Relaxed structures: RhCuAl2

In RhCuAl2, every Rh atom was replaced by Co, Ni, Ir or Pt. Each began in the structure of RhCuAl2, and the atoms and the lattice relaxed within its symmetry.

RhCuAl2 (P4/mmm), relaxed in r2SCAN (GPAW):
{"group": "P4/mmm", "cell": {"a": 2.979, "c": 5.958}, "sites": [["Al", "2g", 0, 0, 0.2511], ["Cu", "1d", 0.5, 0.5, 0.5], ["Rh", "1c", 0.5, 0.5, 0]]}

NiCuAl2 (P4/mmm), relaxed in PBE (VASP):
{"group": "P4/mmm", "cell": {"a": 2.934, "c": 5.892}, "sites": [["Al", "2g", 0, 0, 0.2384], ["Cu", "1d", 0.5, 0.5, 0.5], ["Ni", "1c", 0.5, 0.5, 0]]}

IrCuAl2 (P4/mmm), relaxed in PBE (VASP):
{"group": "P4/mmm", "cell": {"a": 2.997, "c": 6.031}, "sites": [["Al", "2g", 0, 0, 0.2533], ["Cu", "1d", 0.5, 0.5, 0.5], ["Ir", "1c", 0.5, 0.5, 0]]}

PtCuAl2 (P4/mmm), relaxed in PBE (VASP):
{"group": "P4/mmm", "cell": {"a": 3.126, "c": 5.781}, "sites": [["Al", "2g", 0, 0, 0.2561], ["Cu", "1d", 0.5, 0.5, 0.5], ["Pt", "1c", 0.5, 0.5, 0]]}

PtCuAl2 (P4/mmm), relaxed in PBEsol (Quantum ESPRESSO):
{"group": "P4/mmm", "cell": {"a": 3.073, "c": 5.771}, "sites": [["Al", "2g", 0, 0, 0.2573], ["Cu", "1d", 0.5, 0.5, 0.5], ["Pt", "1c", 0.5, 0.5, 0]]}

PtCuAl2 (P4/mmm), relaxed in r2SCAN (GPAW):
{"group": "P4/mmm", "cell": {"a": 3.062, "c": 5.875}, "sites": [["Al", "2g", 0, 0, 0.2573], ["Cu", "1d", 0.5, 0.5, 0.5], ["Pt", "1c", 0.5, 0.5, 0]]}

CoCuAl2 (P4/mmm), held on the lattice of RhCuAl2, spin-polarized, relaxed in PBE (VASP):
{"group": "P4/mmm", "cell": {"a": 2.994, "c": 6.011}, "sites": [["Al", "2g", 0, 0, 0.2321], ["Co", "1c", 0.5, 0.5, 0], ["Cu", "1d", 0.5, 0.5, 0.5]]}
